Relaxed structures: CsI

The outermost plane of Cs on both faces of a (001) film of CsI was replaced by K, Rb or Ag. The film has 6 atoms in its cell. They relaxed, at the in-plane lattice that an earlier step gave it.

A (001) film of CsI, about 12 Å thick, relaxed in r2SCAN (GPAW):
6
Lattice="5.514 0 0 0 5.514 0 0 0 20.7954" pbc="T T F"
I 0 0 6.517
Cs 2.757 2.757 6.543
Cs 0 0 10.398
I 2.757 2.757 10.398
I 0 0 14.279
Cs 2.757 2.757 14.252

A (001) film of CsI, about 12 Å thick, with K for the outermost Cs, relaxed in r2SCAN (GPAW):
6
Lattice="5.514 0 0 0 5.514 0 0 0 20.7573" pbc="T T F"
I 0 0 6.603
K 2.757 2.757 6.813
Cs 0 0 10.379
I 2.757 2.757 10.379
K 2.757 2.757 13.944
I 0 0 14.155

A (001) film of CsI, about 12 Å thick, with Rb for the outermost Cs, relaxed in r2SCAN (GPAW):
6
Lattice="5.514 0 0 0 5.514 0 0 0 20.7573" pbc="T T F"
I 0 0 6.552
Rb 2.757 2.757 6.684
Cs 0 0 10.379
I 2.757 2.757 10.379
Rb 2.757 2.757 14.073
I 0 0 14.206

A (001) film of CsI, about 12 Å thick, with Ag for the outermost Cs, relaxed in r2SCAN (GPAW):
6
Lattice="5.514 0 0 0 5.514 0 0 0 20.7573" pbc="T T F"
I 0 0 6.817
Ag 2.757 2.757 7.529
Cs 0 0 10.379
I 2.757 2.757 10.379
Ag 2.757 2.757 13.228
I 0 0 13.94
